Relaxed structures: HfPtSi

One point defect at a time was put into HfPtSi: Pt vacancy (next to 6 Hf, 2 Pt and 4 Si); Pt interstitial. The perfect cell has 36 atoms. Its lattice was held, and the atoms relaxed.

HfPtSi (P21/m), relaxed in PBEsol:
{"group": "P2_1/m", "cell": {"a": 6.532, "b": 3.895, "c": 11.192, "beta": 90.19}, "sites": [["Hf", "2e", 0.0213, 0.75, 0.2096], ["Hf", "2e", 0.3467, 0.25, 0.5789], ["Hf", "2e", 0.4712, 0.25, 0.8803], ["Pt", "2e", 0.0111, 0.75, 0.5926], ["Pt", "2e", 0.1482, 0.75, 0.9583], ["Pt", "2e", 0.3664, 0.25, 0.2928], ["Si", "2e", 0.2409, 0.25, 0.084], ["Si", "2e", 0.2421, 0.75, 0.4157], ["Si", "2e", 0.2698, 0.75, 0.7502]]}

A neutral Pt vacancy (next to 6 Hf, 2 Pt and 4 Si) in HfPtSi (P21/m), 36-atom cell, relaxed in r2SCAN:
35
Lattice="-6.5586 3.9146 -0.0011 6.5586 3.9146 0.0011 0.0354 3.9146 -11.2453" pbc="T T T"
Pt -0.944 4.892 -10.774
Pt -0.944 8.809 -10.774
Si 1.556 4.811 -10.362
Si 1.556 8.89 -10.362
Hf -3.145 6.851 -9.9
Hf 3.492 6.851 -9.884
Hf 0.159 6.851 -8.925
Hf 0.167 10.765 -8.926
Si -1.76 4.909 -8.442
Si -1.76 8.792 -8.442
Pt 2.424 4.913 -7.959
Pt 2.424 8.788 -7.959
Pt -0.062 4.894 -6.682
Pt -0.062 8.807 -6.682
Si -4.956 6.851 -6.581
Si 1.599 6.851 -6.581
Hf -2.256 6.851 -6.489
Hf 4.31 6.851 -6.5
Hf -4.261 4.87 -4.749
Si -1.549 4.898 -4.651
Hf 2.298 4.917 -4.748
Si 5.009 4.889 -4.65
Pt 0.095 2.936 -4.576
Pt 0.109 6.851 -4.57
Pt -2.386 2.936 -3.284
Pt -2.407 6.851 -3.301
Si 1.767 2.936 -2.828
Si 1.783 6.851 -2.724
Hf -0.1 0.929 -2.309
Hf -0.1 4.943 -2.309
Hf -3.434 4.924 -1.36
Hf 3.125 4.862 -1.359
Si -1.601 2.936 -0.912
Si -1.488 6.851 -0.907
Pt 1.001 2.936 -0.485

A neutral Pt vacancy (next to 6 Hf, 2 Pt and 4 Si) in HfPtSi (P21/m), 36-atom cell, relaxed in PBEsol:
35
Lattice="-6.5319 3.8951 -0.0003 6.5319 3.8951 0.0003 0.0367 3.8951 -11.1918" pbc="T T T"
Pt -0.94 4.871 -10.73
Pt -0.94 8.762 -10.73
Si 1.549 4.775 -10.32
Si 1.549 8.858 -10.32
Hf -3.119 6.816 -9.851
Hf 3.479 6.816 -9.841
Hf 0.167 6.816 -8.88
Hf 0.163 10.711 -8.874
Si -1.75 4.884 -8.403
Si -1.75 8.749 -8.403
Pt 2.408 4.886 -7.919
Pt 2.408 8.747 -7.919
Pt -0.057 4.87 -6.642
Si 1.595 6.816 -6.551
Pt -0.057 8.763 -6.642
Si -4.928 6.816 -6.547
Hf -2.244 6.816 -6.46
Hf 4.293 6.816 -6.473
Hf -4.245 4.843 -4.719
Hf 2.287 4.895 -4.719
Pt 0.091 2.921 -4.56
Si -1.545 4.873 -4.628
Si 4.986 4.865 -4.628
Pt 0.108 6.816 -4.55
Pt -2.377 2.921 -3.277
Pt -2.389 6.816 -3.291
Si 1.761 2.921 -2.813
Si 1.771 6.816 -2.692
Hf -0.1 0.932 -2.3
Hf -0.1 4.911 -2.3
Hf 3.11 4.833 -1.354
Hf -3.422 4.905 -1.354
Si -1.594 2.921 -0.918
Si -1.476 6.816 -0.91
Pt 0.995 2.921 -0.468

A neutral Pt interstitial in HfPtSi (P21/m), 36-atom cell, relaxed in r2SCAN:
37
Lattice="-6.5586 3.9146 -0.0011 6.5586 3.9146 0.0011 0.0354 3.9146 -11.2453" pbc="T T T"
Pt -1.008 4.893 -10.789
Pt -0.795 8.808 -10.788
Si 1.576 4.893 -10.418
Si 1.692 8.808 -10.326
Hf 3.608 6.684 -10.103
Hf -2.951 7.017 -10.104
Hf 0.073 6.74 -8.924
Hf 0.073 10.876 -8.924
Si -1.884 4.893 -8.446
Si -1.642 8.808 -8.433
Pt -4.155 6.075 -8.082
Pt 2.403 7.626 -8.081
Pt 2.449 4.893 -8.044
Pt -0.182 4.893 -6.667
Pt 0.048 8.808 -6.637
Hf 4.302 6.701 -6.421
Hf -2.257 7 -6.422
Si 1.464 3.146 -6.302
Si 1.464 6.64 -6.302
Hf -4.307 4.893 -4.723
Si -1.663 4.893 -4.673
Hf 2.341 4.893 -4.58
Si 5.035 4.893 -4.586
Pt 0.042 2.946 -4.486
Pt 0.042 6.84 -4.486
Pt -2.411 2.938 -3.296
Pt -2.411 6.848 -3.296
Si 1.786 2.925 -2.779
Si 1.786 6.861 -2.779
Hf -0.109 4.893 -2.368
Hf -0.1 0.979 -2.325
Hf -3.4 4.893 -1.405
Hf 3.139 4.893 -1.34
Si -1.507 2.947 -1.029
Si -1.507 6.84 -1.029
Pt 1.018 2.932 -0.487
Pt 1.018 6.855 -0.487

A neutral Pt interstitial in HfPtSi (P21/m), 36-atom cell, relaxed in PBEsol:
37
Lattice="-6.5319 3.8951 -0.0003 6.5319 3.8951 0.0003 0.0367 3.8951 -11.1918" pbc="T T T"
Pt -0.998 4.869 -10.752
Pt -0.791 8.764 -10.749
Si 1.573 4.869 -10.357
Si 1.691 8.764 -10.264
Hf 3.603 6.649 -10.059
Hf -2.929 6.984 -10.059
Hf 0.069 6.707 -8.879
Hf 0.069 10.82 -8.879
Si -1.882 4.869 -8.411
Si -1.638 8.764 -8.393
Pt 2.432 4.869 -7.997
Pt -4.136 6.048 -8.043
Pt 2.396 7.585 -8.042
Pt -0.181 4.869 -6.631
Pt 0.061 8.764 -6.607
Hf 4.29 6.666 -6.393
Hf -2.242 6.967 -6.394
Si 1.462 3.134 -6.268
Si 1.462 6.603 -6.268
Hf -4.289 4.869 -4.705
Si -1.656 4.869 -4.65
Hf 2.331 4.869 -4.552
Si 5.014 4.869 -4.568
Pt 0.038 2.93 -4.465
Pt 0.038 6.807 -4.465
Pt -2.4 2.925 -3.289
Pt -2.4 6.813 -3.289
Si 1.777 2.909 -2.762
Si 1.777 6.828 -2.762
Hf -0.111 4.869 -2.359
Hf -0.102 0.974 -2.317
Hf -3.393 4.869 -1.397
Hf 3.119 4.869 -1.334
Si -1.501 2.932 -1.033
Si -1.501 6.806 -1.033
Pt 1.012 2.918 -0.472
Pt 1.012 6.819 -0.472
